Relaxed structures: Al3GaSb3Bi

In Al3GaSb3Bi, one Al atom in 12 (next to 1 Bi and 3 Sb) was replaced by Si or Sn. All runs used one cell of 32 atoms, in which the atoms and the lattice relaxed.

Al3GaSb3Bi (Pmm2), relaxed in r2SCAN (VASP):
{"group": "Pmm2", "cell": {"a": 4.392, "b": 8.787, "c": 6.213}, "sites": [["Al", "1a", 0, 0, 0.0086], ["Al", "2h", 0.5, 0.2557, 0.497], ["Bi", "1c", 0.5, 0, 0.7485], ["Ga", "1b", 0, 0.5, 0.9974], ["Sb", "1d", 0.5, 0.5, 0.7524], ["Sb", "2g", 0, 0.2537, 0.2496]]}

Si substituting for Al (next to 1 Bi and 3 Sb) in Al3GaSb3Bi (Pmm2), 1 in 12, relaxed in r2SCAN (VASP):
32
Lattice="-8.793 0 -6.2295 8.793 0 -6.2295 0 -8.8168 -6.2295" pbc="T T T"
Bi 2.198 -8.8 -17.105
Sb -0.001 -6.593 -14.007
Al -4.424 -8.806 -12.521
Ga -4.38 -4.387 -12.435
Ga 0.023 -4.428 -12.447
Ga 4.374 -4.428 -12.447
Sb -2.185 -4.409 -10.92
Sb 2.198 -4.423 -10.903
Bi -2.182 -0.004 -10.898
Al -2.216 -2.259 -9.351
Al 6.612 -2.259 -9.351
Al -2.196 -6.561 -9.328
Al 2.198 -6.56 -9.29
Al 6.593 -6.561 -9.328
Al -6.595 -6.547 -9.297
Al 2.198 -2.257 -9.325
Si -6.595 -2.248 -9.337
Sb -4.395 -6.593 -7.778
Sb -0.002 -6.572 -7.772
Sb 4.398 -6.572 -7.772
Sb -8.753 -2.24 -7.8
Sb -4.436 -2.24 -7.8
Sb -0.019 -2.238 -7.795
Sb 4.416 -2.238 -7.795
Al 0.027 -8.806 -6.291
Al -0.025 -0.022 -6.289
Al 4.422 -0.022 -6.289
Ga -0.017 -4.387 -6.206
Sb -2.211 -4.409 -4.691
Sb 2.198 -4.377 -4.659
Bi -2.214 -0.004 -4.669
Bi 2.198 -0.003 -4.66

Si substituting for Al (next to 1 Bi and 3 Sb) in Al3GaSb3Bi (Pmm2), 1 in 12, relaxed in PBEsol (VASP):
32
Lattice="-8.7671 -0.0005 -6.2128 8.7671 -0.0005 -6.2128 0 -8.7934 -6.2135" pbc="T T T"
Bi 2.192 -8.775 -17.054
Al 2.192 -6.526 -15.481
Sb -0.003 -6.574 -13.966
Al -4.415 -8.783 -12.492
Ga -4.369 -4.374 -12.401
Ga 0.023 -4.415 -12.416
Ga 4.361 -4.415 -12.416
Sb -2.178 -4.397 -10.898
Sb 2.192 -4.414 -10.881
Bi -2.171 -0.005 -10.868
Al -2.19 -6.541 -9.304
Al 2.192 -6.541 -9.264
Al 6.574 -6.541 -9.304
Al -2.211 -2.256 -9.326
Al 2.192 -2.256 -9.301
Al 6.595 -2.256 -9.326
Si -6.575 -2.244 -9.314
Sb -4.381 -6.573 -7.753
Sb -8.724 -2.239 -7.781
Sb -4.427 -2.239 -7.781
Sb -0.02 -2.238 -7.774
Sb 4.403 -2.238 -7.774
Sb -0.002 -6.548 -7.749
Sb 4.386 -6.548 -7.749
Al 0.031 -8.782 -6.28
Al -0.026 -0.026 -6.271
Al 4.41 -0.026 -6.271
Ga -0.014 -4.374 -6.188
Sb -2.205 -4.396 -4.686
Bi -2.212 -0.005 -4.655
Sb 2.192 -4.365 -4.65
Bi 2.192 -0.007 -4.641

Sn substituting for Al (next to 1 Bi and 3 Sb) in Al3GaSb3Bi (Pmm2), 1 in 12, relaxed in r2SCAN (VASP):
32
Lattice="-8.8437 0.0009 -6.2623 8.8437 0.0009 -6.2623 0 -8.8632 -6.261" pbc="T T T"
Al 2.211 -6.624 -15.614
Sb -0.009 -6.611 -14.095
Sb -0.11 -2.245 -13.999
Al -4.418 -8.833 -12.551
Ga -0.004 -4.463 -12.481
Ga 4.426 -4.463 -12.481
Ga -4.388 -4.44 -12.531
Bi 2.211 -8.707 -11.059
Sb -2.214 -4.44 -10.96
Sb 2.211 -4.419 -10.965
Sb 6.636 -4.44 -10.96
Bi -2.215 0 -10.935
Bi 2.211 -0.005 -10.942
Al -2.211 -6.597 -9.376
Al 6.633 -6.597 -9.376
Al -2.181 -2.274 -9.389
Al 2.211 -2.266 -9.374
Al 6.603 -2.274 -9.389
Sn -6.633 -2.239 -9.396
Al 2.211 -6.548 -9.343
Sb -4.413 -6.611 -7.833
Sb -0.01 -6.625 -7.831
Sb 4.432 -6.625 -7.831
Sb 0.007 -2.253 -7.829
Sb 4.414 -2.253 -7.829
Sb -4.312 -2.246 -7.736
Al -0.046 0.001 -6.354
Al 4.468 0.001 -6.354
Al -0.004 -8.834 -6.289
Ga -0.033 -4.44 -6.268
Sb 2.211 -4.548 -4.787
Bi -2.207 -0.001 -4.673

Sn substituting for Al (next to 1 Bi and 3 Sb) in Al3GaSb3Bi (Pmm2), 1 in 12, relaxed in PBEsol (VASP):
32
Lattice="-8.8167 0.0006 -6.2454 8.8167 0.0006 -6.2454 0 -8.8379 -6.2445" pbc="T T T"
Al 2.204 -6.602 -15.569
Sb -0.009 -6.59 -14.055
Sb -0.107 -2.245 -13.96
Al -4.405 -8.807 -12.52
Ga -4.377 -4.424 -12.496
Ga 0 -4.455 -12.448
Ga 4.408 -4.455 -12.448
Bi 2.204 -8.68 -11.027
Sb -2.206 -4.426 -10.94
Sb 2.204 -4.41 -10.94
Bi -2.207 -0.001 -10.902
Bi 2.204 -0.003 -10.91
Al -2.204 -6.573 -9.353
Al 6.612 -6.573 -9.353
Al -2.177 -2.272 -9.365
Al 2.204 -2.262 -9.351
Al 6.585 -2.272 -9.365
Sn -6.613 -2.232 -9.372
Al 2.204 -6.528 -9.312
Sb -4.399 -6.591 -7.809
Sb -0.011 -6.599 -7.807
Sb 4.419 -6.599 -7.807
Sb 0.007 -2.252 -7.808
Sb 4.402 -2.252 -7.808
Sb -4.301 -2.245 -7.714
Al -0.003 -8.808 -6.275
Ga -0.032 -4.424 -6.25
Al -0.049 -0.003 -6.338
Al 4.457 -0.003 -6.338
Sb 2.204 -4.533 -4.777
Sb -2.202 -4.427 -4.694
Bi -2.202 -0.002 -4.656
